Relaxed structures: GeSi2N4

In GeSi2N4, every Ge atom was replaced by Ti, Zr, Hf or Pb. Each began in the structure of GeSi2N4, and the atoms and the lattice relaxed within its symmetry.

GeSi2N4 (I-42d), relaxed in PBE (GPAW):
{"group": "I-42d", "cell": {"a": 6.606, "c": 6.699}, "sites": [["Ge", "4a", 0, 0, 0], ["N", "16e", 0.036, 0.2296, 0.8397], ["Si", "8d", 0.1164, 0.75, 0.625]]}

TiSi2N4 (I-42d), unstable to distortion according to a learned potential, relaxed in PBE (GPAW):
{"group": "I-42d", "cell": {"a": 6.78, "c": 6.56}, "sites": [["N", "16e", 0.0399, 0.2395, 0.8461], ["Si", "8d", 0.1087, 0.75, 0.625], ["Ti", "4a", 0, 0, 0]]}

TiSi2N4 (I-42d), held on the lattice of GeSi2N4, relaxed in PBE (GPAW):
{"group": "I-42d", "cell": {"a": 6.607, "c": 6.698}, "sites": [["N", "16e", 0.0367, 0.2383, 0.8436], ["Si", "8d", 0.1082, 0.75, 0.625], ["Ti", "4a", 0, 0, 0]]}
